Relaxed structures: GaAlAs2

In GaAlAs2, one As atom in 16 (next to 1 Al, 1 As and 2 Ga) was replaced by Si or Ge. All runs used one cell of 32 atoms, in which the atoms and the lattice relaxed.

Si substituting for As (next to 1 Al, 1 As and 2 Ga) in GaAlAs2 (P2/m), 1 in 16, relaxed in r2SCAN (VASP):
32
Lattice="4.6147 0 6.6722 -6.9526 8.0441 0.0212 -6.9526 -8.0441 0.0212" pbc="T T T"
As -3.485 -2.018 1.249
As -6.969 0 1.244
Si -0.042 0 1.2
As -3.485 2.018 1.249
As -6.974 -4.034 1.256
As -10.433 -2.007 1.273
As -10.433 2.007 1.273
As -6.974 4.034 1.256
Al -4.649 -4.025 2.074
Ga -8.104 -2.02 2.129
Ga -1.136 -1.95 2.068
Al -11.627 0 2.066
Al -4.639 0 2.067
Ga -1.136 1.95 2.068
Ga -8.104 2.02 2.129
Al -4.649 4.025 2.074
Ga -1.179 -2.025 4.549
Ga -1.179 2.025 4.549
Ga -8.131 -2.004 4.61
Al 2.314 0 4.639
Ga -8.131 2.004 4.61
Al -4.65 -4.027 4.654
Al -4.648 0 4.654
Al -4.65 4.027 4.654
As -2.324 -4.024 5.475
As -5.806 -2.012 5.488
As 1.137 -2.009 5.465
As -9.255 0 5.528
As -2.314 0 5.458
As -5.806 2.012 5.488
As 1.137 2.009 5.465
As -2.324 4.024 5.475

Si substituting for As (next to 1 Al, 1 As and 2 Ga) in GaAlAs2 (P2/m), 1 in 16, relaxed in PBEsol (GPAW):
32
Lattice="4.6237 0 6.7004 -6.9545 8.0553 0.0131 -6.9545 -8.0553 0.0131" pbc="T T T"
As -6.976 -4.044 1.249
As -3.488 -2.02 1.245
As -6.972 0 1.238
Si -0.026 0 1.192
As -3.488 2.02 1.245
As -6.976 4.044 1.249
As -10.439 -2.009 1.262
As -10.439 2.009 1.262
Al -4.65 -4.031 2.079
Ga -8.109 -2.025 2.13
Ga -1.139 -1.949 2.079
Al -11.634 0 2.069
Al -4.643 0 2.073
Ga -1.139 1.949 2.079
Ga -8.109 2.025 2.13
Al -4.65 4.031 2.079
Ga -8.124 -2.006 4.612
Ga -1.172 -2.026 4.562
Al 2.327 0 4.645
Ga -8.124 2.006 4.612
Ga -1.172 2.026 4.562
Al -4.644 -4.034 4.66
Al -4.641 0 4.66
Al -4.644 4.034 4.66
As -2.318 -4.03 5.496
As -5.797 -2.015 5.504
As 1.148 -2.009 5.488
As -9.255 0 5.538
As -2.308 0 5.481
As -5.797 2.015 5.504
As 1.148 2.009 5.488
As -2.318 4.03 5.496

Ge substituting for As (next to 1 Al, 1 As and 2 Ga) in GaAlAs2 (P2/m), 1 in 16, relaxed in r2SCAN (VASP):
32
Lattice="4.6204 0 6.6756 -6.9657 8.0515 0.0244 -6.9657 -8.0515 0.0244" pbc="T T T"
As -3.501 -2.023 1.245
As -6.978 0 1.25
Ge -0.035 0 1.249
As -3.501 2.023 1.245
As -6.984 -4.04 1.259
As -10.438 -2.015 1.273
As -10.438 2.015 1.273
As -6.984 4.04 1.259
Al -4.659 -4.034 2.074
Ga -8.11 -2.024 2.129
Ga -1.167 -1.986 2.09
Al -11.607 0 2.072
Al -4.648 0 2.068
Ga -8.11 2.024 2.129
Ga -1.167 1.986 2.09
Al -4.659 4.034 2.074
Ga -8.147 -2.003 4.61
Ga -1.193 -2.032 4.569
Al 2.317 0 4.645
Ga -8.147 2.003 4.61
Ga -1.193 2.032 4.569
Al -4.661 -4.031 4.656
Al -4.658 0 4.657
Al -4.661 4.031 4.656
As -2.336 -4.036 5.482
As -5.819 -2.013 5.488
As 1.133 -2.012 5.462
As -9.275 0 5.51
As -2.325 0 5.466
As -5.819 2.013 5.488
As 1.133 2.012 5.462
As -2.336 4.036 5.482

Ge substituting for As (next to 1 Al, 1 As and 2 Ga) in GaAlAs2 (P2/m), 1 in 16, relaxed in PBEsol (GPAW):
32
Lattice="4.6222 0 6.6942 -6.9674 8.0664 0.0238 -6.9674 -8.0664 0.0238" pbc="T T T"
As -3.509 -2.026 1.246
As -6.984 0 1.249
Ge -0.037 0 1.245
As -3.509 2.026 1.246
As -6.988 -4.05 1.259
As -10.448 -2.018 1.273
As -10.448 2.018 1.273
As -6.988 4.05 1.259
Al -4.663 -4.042 2.085
Ga -8.115 -2.03 2.135
Ga -1.17 -1.988 2.097
Al -11.613 0 2.086
Al -4.653 0 2.078
Ga -8.115 2.03 2.135
Ga -1.17 1.988 2.097
Al -4.663 4.042 2.085
Ga -8.146 -2.009 4.617
Ga -1.19 -2.036 4.577
Ga -8.146 2.009 4.617
Ga -1.19 2.036 4.577
Al -4.66 -4.039 4.666
Al -4.655 0 4.667
Al 2.324 0 4.653
Al -4.66 4.039 4.666
As -2.333 -4.044 5.499
As -5.814 -2.017 5.506
As 1.139 -2.014 5.481
As -9.271 0 5.528
As -2.321 0 5.484
As -5.814 2.017 5.506
As 1.139 2.014 5.481
As -2.333 4.044 5.499
